Relaxed structures: LaOF

One point defect at a time was put into LaOF: F vacancy; La vacancy; Cu interstitial. The perfect cell has 24 atoms. Its lattice was held, and the atoms relaxed.

LaOF (R-3m), relaxed in r2SCAN+rVV10:
{"group": "R-3m", "cell": {"a": 4.035, "c": 20.138}, "sites": [["F", "6c", 0, 0, 0.1295], ["La", "6c", 0, 0, 0.2579], ["O", "6c", 0, 0, 0.3774]]}

A neutral F vacancy in LaOF (R-3m), 24-atom cell, spin-polarized, relaxed in r2SCAN:
{"group": "R3m", "cell": {"a": 8.098, "c": 20.22}, "sites": [["F", "3a", 0, 0, 0.3705], ["F", "9b", 0.0003, 0.5002, 0.6297], ["F", "9b", 0.0031, 0.5016, 0.3702], ["La", "3a", 0, 0, 0.2422], ["La", "3a", 0, 0, 0.7584], ["La", "9b", 0.1669, 0.3339, 0.5751], ["La", "9b", 0.167, 0.3339, 0.0915], ["O", "3a", 0, 0, 0.1226], ["O", "3a", 0, 0, 0.8767], ["O", "9b", 0.0009, 0.5004, 0.1226], ["O", "9b", 0.167, 0.3341, 0.2111]]}

A neutral F vacancy in LaOF (R-3m), 24-atom cell, spin-polarized, relaxed in PBEsol:
{"group": "R3m", "cell": {"a": 8.027, "c": 20.068}, "sites": [["F", "3a", 0, 0, 0.3709], ["F", "9b", 0.0003, 0.5001, 0.6294], ["F", "9b", 0.0042, 0.5021, 0.3702], ["La", "3a", 0, 0, 0.2421], ["La", "3a", 0, 0, 0.7585], ["La", "9b", 0.167, 0.3341, 0.0916], ["La", "9b", 0.1671, 0.3343, 0.575], ["O", "3a", 0, 0, 0.1229], ["O", "3a", 0, 0, 0.8764], ["O", "9b", 0.001, 0.5005, 0.1229], ["O", "9b", 0.1672, 0.3344, 0.2109]]}

A neutral F vacancy in LaOF (R-3m), 24-atom cell, spin-polarized, relaxed in r2SCAN+rVV10:
{"group": "R3m", "cell": {"a": 8.071, "c": 20.138}, "sites": [["F", "3a", 0, 0, 0.3704], ["F", "9b", 0.0003, 0.5001, 0.6298], ["F", "9b", 0.0027, 0.5013, 0.37], ["La", "3a", 0, 0, 0.2424], ["La", "3a", 0, 0, 0.758], ["La", "9b", 0.1669, 0.3338, 0.5754], ["La", "9b", 0.1669, 0.3339, 0.0913], ["O", "3a", 0, 0, 0.1225], ["O", "3a", 0, 0, 0.8769], ["O", "9b", 0.0007, 0.5004, 0.1224], ["O", "9b", 0.167, 0.3341, 0.2113]]}

A neutral La vacancy in LaOF (R-3m), 24-atom cell, spin-polarized, relaxed in r2SCAN:
{"group": "R3m", "cell": {"a": 8.098, "c": 20.22}, "sites": [["F", "3a", 0, 0, 0.377], ["F", "3a", 0, 0, 0.6214], ["F", "9b", 0.1745, 0.349, 0.9619], ["F", "9b", 0.181, 0.3619, 0.7013], ["La", "3a", 0, 0, 0.2409], ["La", "9b", 0.0008, 0.5004, 0.2459], ["La", "9b", 0.0118, 0.5059, 0.7551], ["O", "3a", 0, 0, 0.1246], ["O", "3a", 0, 0, 0.8897], ["O", "9b", 0.0062, 0.5031, 0.1247], ["O", "9b", 0.168, 0.336, 0.207]]}

A neutral La vacancy in LaOF (R-3m), 24-atom cell, spin-polarized, relaxed in PBEsol:
{"group": "R3m", "cell": {"a": 8.027, "c": 20.068}, "sites": [["F", "3a", 0, 0, 0.3688], ["F", "3a", 0, 0, 0.619], ["F", "9b", 0.1696, 0.3391, 0.9604], ["F", "9b", 0.1801, 0.3603, 0.7015], ["La", "3a", 0, 0, 0.2423], ["La", "9b", 0.0029, 0.5015, 0.2454], ["La", "9b", 0.0058, 0.5029, 0.7555], ["O", "3a", 0, 0, 0.1253], ["O", "3a", 0, 0, 0.8814], ["O", "9b", 0.0047, 0.5023, 0.8765], ["O", "9b", 0.0304, 0.5152, 0.129]]}

A neutral La vacancy in LaOF (R-3m), 24-atom cell, spin-polarized, relaxed in r2SCAN+rVV10:
{"group": "R3m", "cell": {"a": 8.071, "c": 20.138}, "sites": [["F", "3a", 0, 0, 0.3768], ["F", "3a", 0, 0, 0.6221], ["F", "9b", 0.1739, 0.3477, 0.962], ["F", "9b", 0.1805, 0.3611, 0.7014], ["La", "3a", 0, 0, 0.2414], ["La", "9b", 0.0014, 0.5007, 0.2459], ["La", "9b", 0.0115, 0.5058, 0.7551], ["O", "3a", 0, 0, 0.1247], ["O", "3a", 0, 0, 0.8879], ["O", "9b", 0.0047, 0.5023, 0.1245], ["O", "9b", 0.168, 0.336, 0.2074]]}

A neutral Cu interstitial in LaOF (R-3m), 24-atom cell, spin-polarized, relaxed in r2SCAN:
{"group": "R-3m", "cell": {"a": 8.098, "c": 20.22}, "sites": [["Cu", "3a", 0, 0, 0], ["F", "6c", 0, 0, 0.1335], ["F", "18h", 0.0027, 0.5014, 0.1297], ["La", "6c", 0, 0, 0.2582], ["La", "18h", 0.0043, 0.5022, 0.2566], ["O", "6c", 0, 0, 0.3788], ["O", "18h", 0.0052, 0.5026, 0.3781]]}

A neutral Cu interstitial in LaOF (R-3m), 24-atom cell, spin-polarized, relaxed in PBEsol:
{"group": "R-3m", "cell": {"a": 8.027, "c": 20.068}, "sites": [["Cu", "3b", 0, 0, 0.5], ["F", "6c", 0, 0, 0.3665], ["F", "18h", 0.0026, 0.5013, 0.6294], ["La", "6c", 0, 0, 0.2417], ["La", "18h", 0.0041, 0.502, 0.7566], ["O", "6c", 0, 0, 0.1217], ["O", "18h", 0.005, 0.5025, 0.8778]]}

A neutral Cu interstitial in LaOF (R-3m), 24-atom cell, spin-polarized, relaxed in r2SCAN+rVV10:
{"group": "R-3m", "cell": {"a": 8.071, "c": 20.138}, "sites": [["Cu", "3a", 0, 0, 0], ["F", "6c", 0, 0, 0.1335], ["F", "18h", 0.0025, 0.5012, 0.1299], ["La", "6c", 0, 0, 0.258], ["La", "18h", 0.0042, 0.5021, 0.2564], ["O", "6c", 0, 0, 0.3789], ["O", "18h", 0.0051, 0.5026, 0.3783]]}
